Relaxed structures: TiV5

In TiV5, every V atom was replaced by Cr or Ta. Each began in the structure of TiV5, and the atoms and the lattice relaxed within its symmetry.

TiV5 (C2/m), relaxed in OFR2 (VASP):
{"group": "C2/m", "cell": {"a": 9.091, "b": 4.189, "c": 5.303, "beta": 125.58}, "sites": [["Ti", "2a", 0, 0, 0], ["V", "2c", 0, 0, 0.5], ["V", "4i", 0.159, 0.5, 0.4847], ["V", "4i", 0.1776, 0.5, 0.9974]]}

TiV5 (C2/m), relaxed in r2SCAN+rVV10 (our DFT code):
{"group": "C2/m", "cell": {"a": 9.104, "b": 4.187, "c": 5.32, "beta": 125.53}, "sites": [["Ti", "2a", 0, 0, 0], ["V", "2c", 0, 0, 0.5], ["V", "4i", 0.1592, 0.5, 0.485], ["V", "4i", 0.1784, 0.5, 0.9976]]}

TiV5 (C2/m), relaxed in HSE06 (our DFT code) (doubtful: it relaxed to a cell whose proportions differ from the given one's by over 8%):
{"group": "C2/m", "cell": {"a": 9.193, "b": 3.962, "c": 5.467, "beta": 124.44}, "sites": [["Ti", "2a", 0, 0, 0], ["V", "2c", 0, 0, 0.5], ["V", "4i", 0.1636, 0.5, 0.4877], ["V", "4i", 0.1817, 0.5, 0.997]]}

TiCr5 (C2/m), relaxed in PBEsol (our DFT code):
{"group": "C2/m", "cell": {"a": 8.61, "b": 4.042, "c": 4.964, "beta": 125.07}, "sites": [["Cr", "2c", 0, 0, 0.5], ["Cr", "4i", 0.1617, 0.5, 0.8309], ["Cr", "4i", 0.1728, 0.5, 0.3431], ["Ti", "2a", 0, 0, 0]]}

TiCr5 (C2/m), relaxed in OFR2 (VASP):
{"group": "C2/m", "cell": {"a": 8.606, "b": 4.036, "c": 4.958, "beta": 124.97}, "sites": [["Cr", "2c", 0, 0, 0.5], ["Cr", "4i", 0.1608, 0.5, 0.8311], ["Cr", "4i", 0.1742, 0.5, 0.3456], ["Ti", "2a", 0, 0, 0]]}

TiCr5 (C2/m), relaxed in r2SCAN+rVV10 (our DFT code):
{"group": "C2/m", "cell": {"a": 8.654, "b": 4.055, "c": 4.976, "beta": 124.95}, "sites": [["Cr", "2c", 0, 0, 0.5], ["Cr", "4i", 0.1609, 0.5, 0.8313], ["Cr", "4i", 0.174, 0.5, 0.3451], ["Ti", "2a", 0, 0, 0]]}

TiCr5 (C2/m), relaxed in HSE06 (our DFT code):
{"group": "C2/m", "cell": {"a": 8.613, "b": 4.065, "c": 4.914, "beta": 124.44}, "sites": [["Cr", "2c", 0, 0, 0.5], ["Cr", "4i", 0.1595, 0.5, 0.8334], ["Cr", "4i", 0.1757, 0.5, 0.3483], ["Ti", "2a", 0, 0, 0]]}

TiTa5 (C2/m), relaxed in r2SCAN (our DFT code):
{"group": "C2/m", "cell": {"a": 9.861, "b": 4.664, "c": 5.725, "beta": 125.38}, "sites": [["Ta", "2c", 0, 0, 0.5], ["Ta", "4i", 0.1648, 0.5, 0.4923], ["Ta", "4i", 0.1689, 0.5, 0.9961], ["Ti", "2a", 0, 0, 0]]}

TiTa5 (C2/m), relaxed in PBEsol (our DFT code):
{"group": "C2/m", "cell": {"a": 9.789, "b": 4.621, "c": 5.68, "beta": 125.37}, "sites": [["Ta", "2c", 0, 0, 0.5], ["Ta", "4i", 0.1651, 0.5, 0.4935], ["Ta", "4i", 0.1686, 0.5, 0.9972], ["Ti", "2a", 0, 0, 0]]}

TiTa5 (C2/m), relaxed in OFR2 (VASP):
{"group": "C2/m", "cell": {"a": 9.814, "b": 4.637, "c": 5.7, "beta": 125.38}, "sites": [["Ta", "2c", 0, 0, 0.5], ["Ta", "4i", 0.1648, 0.5, 0.492], ["Ta", "4i", 0.169, 0.5, 0.9963], ["Ti", "2a", 0, 0, 0]]}

TiTa5 (C2/m), relaxed in r2SCAN+rVV10 (our DFT code):
{"group": "C2/m", "cell": {"a": 9.83, "b": 4.648, "c": 5.706, "beta": 125.38}, "sites": [["Ta", "2c", 0, 0, 0.5], ["Ta", "4i", 0.1649, 0.5, 0.4925], ["Ta", "4i", 0.1688, 0.5, 0.9962], ["Ti", "2a", 0, 0, 0]]}

TiTa5 (C2/m), relaxed in HSE06 (our DFT code):
{"group": "C2/m", "cell": {"a": 9.846, "b": 4.67, "c": 5.731, "beta": 125.27}, "sites": [["Ta", "2c", 0, 0, 0.5], ["Ta", "4i", 0.1654, 0.5, 0.4891], ["Ta", "4i", 0.1692, 0.5, 0.9927], ["Ti", "2a", 0, 0, 0]]}

TiCr5 (C2/m), held on the lattice of TiV5, relaxed in r2SCAN (our DFT code):
{"group": "C2/m", "cell": {"a": 9.132, "b": 4.193, "c": 5.336, "beta": 125.49}, "sites": [["Cr", "2c", 0, 0, 0.5], ["Cr", "4i", 0.1606, 0.5, 0.4903], ["Cr", "4i", 0.1777, 0.5, 0.0024], ["Ti", "2a", 0, 0, 0]]}

TiCr5 (C2/m), held on the lattice of TiV5, relaxed in PBEsol (our DFT code):
{"group": "C2/m", "cell": {"a": 9.045, "b": 4.166, "c": 5.276, "beta": 125.48}, "sites": [["Cr", "2c", 0, 0, 0.5], ["Cr", "4i", 0.1613, 0.5, 0.4922], ["Cr", "4i", 0.1757, 0.5, 0.0022], ["Ti", "2a", 0, 0, 0]]}

TiCr5 (C2/m), held on the lattice of TiV5, relaxed in OFR2 (VASP):
{"group": "C2/m", "cell": {"a": 9.091, "b": 4.19, "c": 5.301, "beta": 125.56}, "sites": [["Cr", "2c", 0, 0, 0.5], ["Cr", "4i", 0.1604, 0.5, 0.4905], ["Cr", "4i", 0.1777, 0.5, 0.0021], ["Ti", "2a", 0, 0, 0]]}

TiCr5 (C2/m), held on the lattice of TiV5, relaxed in r2SCAN+rVV10 (our DFT code):
{"group": "C2/m", "cell": {"a": 9.105, "b": 4.187, "c": 5.319, "beta": 125.53}, "sites": [["Cr", "2c", 0, 0, 0.5], ["Cr", "4i", 0.1604, 0.5, 0.4901], ["Cr", "4i", 0.1773, 0.5, 0.0024], ["Ti", "2a", 0, 0, 0]]}

TiCr5 (C2/m), held on the lattice of TiV5, relaxed in HSE06 (our DFT code):
{"group": "C2/m", "cell": {"a": 9.055, "b": 4.129, "c": 5.402, "beta": 125.1}, "sites": [["Cr", "2c", 0, 0, 0.5], ["Cr", "4i", 0.1611, 0.5, 0.4884], ["Cr", "4i", 0.1808, 0.5, 0.0036], ["Ti", "2a", 0, 0, 0]]}
